Relaxed structures: SnGeSi2O8

In SnGeSi2O8, every Sn atom was replaced by Hf or W. Each began in the structure of SnGeSi2O8, and the atoms and the lattice relaxed within its symmetry.

SnGeSi2O8 (Pmmm), unstable to distortion according to a learned potential, relaxed in r2SCAN (VASP):
{"group": "Pmmm", "cell": {"a": 2.858, "b": 6.25, "c": 6.262}, "sites": [["Ge", "1f", 0.5, 0.5, 0], ["O", "2m", 0, 0.2958, 0], ["O", "2n", 0, 0.1754, 0.5], ["O", "2s", 0.5, 0, 0.1905], ["O", "2t", 0.5, 0.5, 0.2872], ["Si", "1a", 0, 0, 0], ["Si", "1d", 0.5, 0, 0.5], ["Sn", "1g", 0, 0.5, 0.5]]}

HfGeSi2O8 (Pmmm), unstable to distortion according to a learned potential, relaxed in r2SCAN (VASP):
{"group": "Pmmm", "cell": {"a": 2.856, "b": 6.299, "c": 6.308}, "sites": [["Ge", "1f", 0.5, 0.5, 0], ["Hf", "1g", 0, 0.5, 0.5], ["O", "2m", 0, 0.2956, 0], ["O", "2n", 0, 0.1752, 0.5], ["O", "2s", 0.5, 0, 0.1898], ["O", "2t", 0.5, 0.5, 0.2854], ["Si", "1a", 0, 0, 0], ["Si", "1d", 0.5, 0, 0.5]]}

HfGeSi2O8 (Pmmm), unstable to distortion according to a learned potential, relaxed in PBEsol (GPAW):
{"group": "Pmmm", "cell": {"a": 2.868, "b": 6.336, "c": 6.362}, "sites": [["Ge", "1f", 0.5, 0.5, 0], ["Hf", "1g", 0, 0.5, 0.5], ["O", "2m", 0, 0.2963, 0], ["O", "2n", 0, 0.1751, 0.5], ["O", "2s", 0.5, 0, 0.1893], ["O", "2t", 0.5, 0.5, 0.2856], ["Si", "1a", 0, 0, 0], ["Si", "1d", 0.5, 0, 0.5]]}

WGeSi2O8 (Pmmm), unstable to distortion according to a learned potential, relaxed in PBEsol (GPAW):
{"group": "Pmmm", "cell": {"a": 2.747, "b": 6.258, "c": 6.467}, "sites": [["Ge", "1f", 0.5, 0.5, 0], ["O", "2m", 0, 0.2935, 0], ["O", "2n", 0, 0.1809, 0.5], ["O", "2s", 0.5, 0, 0.1897], ["O", "2t", 0.5, 0.5, 0.2806], ["Si", "1a", 0, 0, 0], ["Si", "1d", 0.5, 0, 0.5], ["W", "1g", 0, 0.5, 0.5]]}
